Relaxed structures: In6Te3Se2S

In In6Te3Se2S, one In atom in 24 (site 2 of 6) was replaced by Ga or Pb. All runs used one cell of 48 atoms, in which the atoms and the lattice relaxed.

In6Te3Se2S (P3m1), relaxed in PBE+D3(BJ) (VASP):
{"group": "P3m1", "cell": {"a": 4.168, "c": 25.247}, "sites": [["In", "1a", 0, 0, 0.0041], ["In", "1a", 0, 0, 0.1154], ["In", "1b", "1/3", "2/3", 0.6671], ["In", "1b", "1/3", "2/3", 0.7776], ["In", "1c", "2/3", "1/3", 0.3306], ["In", "1c", "2/3", "1/3", 0.4406], ["S", "1c", "2/3", "1/3", 0.1554], ["Se", "1a", 0, 0, 0.619], ["Se", "1c", "2/3", "1/3", 0.956], ["Te", "1a", 0, 0, 0.8361], ["Te", "1b", "1/3", "2/3", 0.272], ["Te", "1b", "1/3", "2/3", 0.499]]}

Ga substituting for In (site 2 of 6) in In6Te3Se2S (P3m1), 1 in 24, relaxed in PBE+D3(BJ) (VASP):
{"group": "P3m1", "cell": {"a": 8.315, "c": 25.193}, "sites": [["Ga", "1a", 0, 0, 0.0039], ["In", "1a", 0, 0, 0.1099], ["In", "1b", "1/3", "2/3", 0.3301], ["In", "1b", "1/3", "2/3", 0.4403], ["In", "1c", "2/3", "1/3", 0.6673], ["In", "1c", "2/3", "1/3", 0.7779], ["In", "3d", 0.001, 0.5005, 0.115], ["In", "3d", 0.003, 0.5015, 0.0038], ["In", "3d", 0.1667, 0.3335, 0.7789], ["In", "3d", 0.1669, 0.3337, 0.6682], ["In", "3d", 0.3334, 0.1667, 0.3299], ["In", "3d", 0.3335, 0.1667, 0.4402], ["S", "1b", "1/3", "2/3", 0.1559], ["S", "3d", 0.3299, 0.1649, 0.1533], ["Se", "1a", 0, 0, 0.6199], ["Se", "1b", "1/3", "2/3", 0.9542], ["Se", "3d", 0.0007, 0.5003, 0.6194], ["Se", "3d", 0.3163, 0.1582, 0.9591], ["Te", "1a", 0, 0, 0.8375], ["Te", "1c", "2/3", "1/3", 0.2708], ["Te", "1c", "2/3", "1/3", 0.4991], ["Te", "3d", 0.1666, 0.3331, 0.499], ["Te", "3d", 0.1667, 0.3334, 0.2711], ["Te", "3d", 0.5008, 0.0016, 0.8375]]}

Pb substituting for In (site 2 of 6) in In6Te3Se2S (P3m1), 1 in 24, spin-polarized, relaxed in PBE+D3(BJ) (VASP):
{"group": "P3m1", "cell": {"a": 8.37, "c": 25.256}, "sites": [["In", "1a", 0, 0, 0.1226], ["In", "1b", "1/3", "2/3", 0.3307], ["In", "1b", "1/3", "2/3", 0.4408], ["In", "1c", "2/3", "1/3", 0.6672], ["In", "1c", "2/3", "1/3", 0.7779], ["In", "3d", 0.1665, 0.3329, 0.6664], ["In", "3d", "1/6", 0.3333, 0.7769], ["In", "3d", 0.3327, 0.1664, 0.4412], ["In", "3d", 0.333, 0.1665, 0.3312], ["In", "3d", 0.5005, 0.001, 0.1157], ["In", "3d", 0.5009, 0.0018, 0.0042], ["Pb", "1a", 0, 0, 0.0008], ["S", "1b", "1/3", "2/3", 0.1547], ["S", "3d", 0.3427, 0.1713, 0.1573], ["Se", "1a", 0, 0, 0.6184], ["Se", "1b", "1/3", "2/3", 0.9571], ["Se", "3d", 0.3521, 0.1761, 0.9527], ["Se", "3d", 0.5003, 0.0007, 0.619], ["Te", "1a", 0, 0, 0.8351], ["Te", "1c", "2/3", "1/3", 0.2732], ["Te", "1c", "2/3", "1/3", 0.4989], ["Te", "3d", 0.0015, 0.5007, 0.8353], ["Te", "3d", 0.1665, 0.3329, 0.2726], ["Te", "3d", 0.167, 0.334, 0.4992]]}
